Relaxed structures: Ti3Ni4

Shear strain was applied to Ti3Ni4 between [11-20] and [1-100]. The strain is the decrease of the right angle between them, in hundredths of a radian. Only the atoms relaxed in the strained cells.

Ti3Ni4 (R-3), +1.12% shear strain between [11-20] and [1-100], relaxed in r2SCAN (VASP):
{"group": "P-1", "cell": {"a": 5.01, "b": 6.626, "c": 6.656, "alpha": 113.47, "beta": 104.53, "gamma": 104.6}, "sites": [["Ni", "1a", 0, 0, 0], ["Ni", "1d", 0.5, 0, 0], ["Ni", "2i", 0.0584, 0.4778, 0.3175], ["Ni", "2i", 0.26, 0.3163, 0.8415], ["Ni", "2i", 0.4188, 0.1603, 0.4788], ["Ti", "2i", 0.1055, 0.8655, 0.6036], ["Ti", "2i", 0.239, 0.7383, 0.1339], ["Ti", "2i", 0.498, 0.6041, 0.7375]]}

Ti3Ni4 (R-3), +1.12% shear strain between [11-20] and [1-100], relaxed in PBEsol (VASP):
{"group": "P-1", "cell": {"a": 4.974, "b": 6.589, "c": 6.619, "alpha": 113.49, "beta": 104.51, "gamma": 104.57}, "sites": [["Ni", "1a", 0, 0, 0], ["Ni", "1d", 0.5, 0, 0], ["Ni", "2i", 0.0588, 0.4779, 0.3179], ["Ni", "2i", 0.26, 0.3168, 0.8418], ["Ni", "2i", 0.4185, 0.16, 0.4789], ["Ti", "2i", 0.1059, 0.8661, 0.6037], ["Ti", "2i", 0.2389, 0.7378, 0.1333], ["Ti", "2i", 0.4977, 0.6042, 0.737]]}

Ti3Ni4 (R-3), +2.25% shear strain between [11-20] and [1-100], relaxed in r2SCAN (VASP):
{"group": "P-1", "cell": {"a": 5.01, "b": 6.596, "c": 6.657, "alpha": 113.01, "beta": 104.53, "gamma": 104.67}, "sites": [["Ni", "1a", 0, 0, 0], ["Ni", "1d", 0.5, 0, 0], ["Ni", "2i", 0.0585, 0.4785, 0.3175], ["Ni", "2i", 0.261, 0.3152, 0.8427], ["Ni", "2i", 0.4188, 0.1609, 0.4804], ["Ti", "2i", 0.1053, 0.865, 0.6033], ["Ti", "2i", 0.2385, 0.7387, 0.1338], ["Ti", "2i", 0.4977, 0.6041, 0.7369]]}

Ti3Ni4 (R-3), +2.25% shear strain between [11-20] and [1-100], relaxed in PBEsol (VASP):
{"group": "P-1", "cell": {"a": 4.974, "b": 6.559, "c": 6.62, "alpha": 113.03, "beta": 104.51, "gamma": 104.64}, "sites": [["Ni", "1a", 0, 0, 0], ["Ni", "1d", 0.5, 0, 0], ["Ni", "2i", 0.0587, 0.4785, 0.3179], ["Ni", "2i", 0.2609, 0.3157, 0.843], ["Ni", "2i", 0.4187, 0.1606, 0.4805], ["Ti", "2i", 0.1057, 0.8655, 0.6034], ["Ti", "2i", 0.2384, 0.7381, 0.1333], ["Ti", "2i", 0.4973, 0.6042, 0.7365]]}

Ti3Ni4 (R-3), +3.38% shear strain between [11-20] and [1-100], relaxed in r2SCAN (VASP):
{"group": "P-1", "cell": {"a": 5.01, "b": 6.565, "c": 6.657, "alpha": 112.55, "beta": 104.53, "gamma": 104.74}, "sites": [["Ni", "1a", 0, 0, 0], ["Ni", "1d", 0.5, 0, 0], ["Ni", "2i", 0.0584, 0.4792, 0.3175], ["Ni", "2i", 0.2621, 0.314, 0.8439], ["Ni", "2i", 0.419, 0.1616, 0.482], ["Ti", "2i", 0.1051, 0.8645, 0.603], ["Ti", "2i", 0.2378, 0.7391, 0.1338], ["Ti", "2i", 0.4973, 0.6041, 0.7364]]}

Ti3Ni4 (R-3), +3.38% shear strain between [11-20] and [1-100], relaxed in PBEsol (VASP):
{"group": "P-1", "cell": {"a": 4.974, "b": 6.529, "c": 6.62, "alpha": 112.57, "beta": 104.51, "gamma": 104.71}, "sites": [["Ni", "1a", 0, 0, 0], ["Ni", "1d", 0.5, 0, 0], ["Ni", "2i", 0.0586, 0.4792, 0.3179], ["Ni", "2i", 0.262, 0.3145, 0.8443], ["Ni", "2i", 0.4189, 0.1613, 0.4822], ["Ti", "2i", 0.1054, 0.865, 0.6031], ["Ti", "2i", 0.2378, 0.7385, 0.1333], ["Ti", "2i", 0.497, 0.6043, 0.736]]}
